Relaxed structures: PdAu3

In PdAu3, one Pd atom in 6 was replaced by Li or Co. All runs used one cell of 24 atoms, in which the atoms and the lattice relaxed.

PdAu3 (P63/mmc), relaxed in r2SCAN+rVV10:
{"group": "P6_3/mmc", "cell": {"a": 5.669, "c": 4.764}, "sites": [["Au", "6h", 0.1678, 0.3355, 0.25], ["Pd", "2d", "1/3", "2/3", 0.75]]}

PdAu3 (P63/mmc), relaxed in HSE06:
{"group": "P6_3/mmc", "cell": {"a": 5.713, "c": 4.786}, "sites": [["Au", "6h", 0.1677, 0.3355, 0.25], ["Pd", "2d", "1/3", "2/3", 0.75]]}

PdAu3 (P63/mmc), relaxed in HISS:
{"group": "P6_3/mmc", "cell": {"a": 5.713, "c": 4.776}, "sites": [["Au", "6h", 0.1677, 0.3354, 0.25], ["Pd", "2d", "1/3", "2/3", 0.75]]}

Li substituting for Pd in PdAu3 (P63/mmc), 1 in 6, relaxed in r2SCAN:
{"group": "R32", "cell": {"a": 9.882, "c": 14.297}, "sites": [["Au", "9d", 0, 0.4983, 0], ["Au", "9e", 0, 0.8348, 0.5], ["Au", "18f", 0, 0.8348, 0.8345], ["Au", "18f", 0.0024, 0.5002, 0.6669], ["Li", "3a", 0, 0, 0], ["Pd", "6c", 0, 0, 0.3323], ["Pd", "9e", 0, 0.3345, 0.5]]}

Li substituting for Pd in PdAu3 (P63/mmc), 1 in 6, relaxed in PBEsol:
{"group": "R32", "cell": {"a": 9.778, "c": 14.17}, "sites": [["Au", "9d", 0, 0.4986, 0], ["Au", "9e", 0, 0.8346, 0.5], ["Au", "18f", 0, 0.8346, 0.8344], ["Au", "18f", 0.0021, 0.5, 0.6668], ["Li", "3a", 0, 0, 0], ["Pd", "6c", 0, 0, 0.3324], ["Pd", "9e", 0, 0.3343, 0.5]]}

Li substituting for Pd in PdAu3 (P63/mmc), 1 in 6, relaxed in r2SCAN+rVV10:
{"group": "R32", "cell": {"a": 9.826, "c": 14.213}, "sites": [["Au", "9d", 0, 0.4984, 0], ["Au", "9e", 0, 0.8347, 0.5], ["Au", "18f", 0.0001, 0.8348, 0.8346], ["Au", "18f", 0.0025, 0.5002, 0.6668], ["Li", "3a", 0, 0, 0], ["Pd", "6c", 0, 0, 0.3324], ["Pd", "9e", 0, 0.3343, 0.5]]}

Li substituting for Pd in PdAu3 (P63/mmc), 1 in 6, relaxed in HSE06:
{"group": "R32", "cell": {"a": 9.9, "c": 14.29}, "sites": [["Au", "9d", 0, 0.4985, 0], ["Au", "9e", 0, 0.8347, 0.5], ["Au", "18f", 0.0001, 0.8346, 0.8343], ["Au", "18f", 0.0019, 0.4999, 0.6668], ["Li", "3a", 0, 0, 0], ["Pd", "6c", 0, 0, 0.3324], ["Pd", "9e", 0, 0.3344, 0.5]]}

Li substituting for Pd in PdAu3 (P63/mmc), 1 in 6, relaxed in HISS:
{"group": "R32", "cell": {"a": 9.895, "c": 14.279}, "sites": [["Au", "9d", 0, 0.4986, 0], ["Au", "9e", 0, 0.8346, 0.5], ["Au", "18f", 0.0001, 0.8345, 0.8342], ["Au", "18f", 0.0018, 0.4999, 0.6668], ["Li", "3a", 0, 0, 0], ["Pd", "6c", 0, 0, 0.3324], ["Pd", "9e", 0, 0.3343, 0.5]]}

Co substituting for Pd in PdAu3 (P63/mmc), 1 in 6, spin-polarized, relaxed in r2SCAN:
{"group": "R32", "cell": {"a": 9.873, "c": 14.31}, "sites": [["Au", "9d", 0, 0.4988, 0], ["Au", "9e", 0, 0.8345, 0.5], ["Au", "18f", 0.0004, 0.8355, 0.8344], ["Au", "18f", 0.0031, 0.5003, 0.6667], ["Co", "3a", 0, 0, 0], ["Pd", "6c", 0, 0, 0.3331], ["Pd", "9e", 0, 0.3336, 0.5]]}

Co substituting for Pd in PdAu3 (P63/mmc), 1 in 6, spin-polarized, relaxed in PBEsol:
{"group": "R32", "cell": {"a": 9.765, "c": 14.168}, "sites": [["Au", "9d", 0, 0.4993, 0], ["Au", "9e", 0, 0.8343, 0.5], ["Au", "18f", 0.0006, 0.8358, 0.8351], ["Au", "18f", 0.0031, 0.5003, 0.6665], ["Co", "3a", 0, 0, 0], ["Pd", "6c", 0, 0, 0.3328], ["Pd", "9e", 0, 0.333, 0.5]]}

Co substituting for Pd in PdAu3 (P63/mmc), 1 in 6, spin-polarized, relaxed in r2SCAN+rVV10:
{"group": "R32", "cell": {"a": 9.818, "c": 14.226}, "sites": [["Au", "9d", 0, 0.499, 0], ["Au", "9e", 0, 0.8345, 0.5], ["Au", "18f", 0.0003, 0.8354, 0.8344], ["Au", "18f", 0.003, 0.5002, 0.6667], ["Co", "3a", 0, 0, 0], ["Pd", "6c", 0, 0, 0.3331], ["Pd", "9e", 0, 0.3335, 0.5]]}

Co substituting for Pd in PdAu3 (P63/mmc), 1 in 6, spin-polarized, relaxed in HSE06:
{"group": "R32", "cell": {"a": 9.893, "c": 14.311}, "sites": [["Au", "9d", 0, 0.4988, 0], ["Au", "9e", 0, 0.8345, 0.5], ["Au", "18f", 0.0003, 0.835, 0.8339], ["Au", "18f", 0.0024, 0.5001, 0.6668], ["Co", "3a", 0, 0, 0], ["Pd", "6c", 0, 0, 0.3332], ["Pd", "9e", 0, 0.3338, 0.5]]}

Co substituting for Pd in PdAu3 (P63/mmc), 1 in 6, spin-polarized, relaxed in HISS:
{"group": "R32", "cell": {"a": 9.888, "c": 14.3}, "sites": [["Au", "9d", 0, 0.4989, 0], ["Au", "9e", 0, 0.8344, 0.5], ["Au", "18f", 0.0002, 0.8349, 0.8339], ["Au", "18f", 0.0021, 0.5, 0.6668], ["Co", "3a", 0, 0, 0], ["Pd", "6c", 0, 0, 0.3332], ["Pd", "9e", 0, 0.3338, 0.5]]}
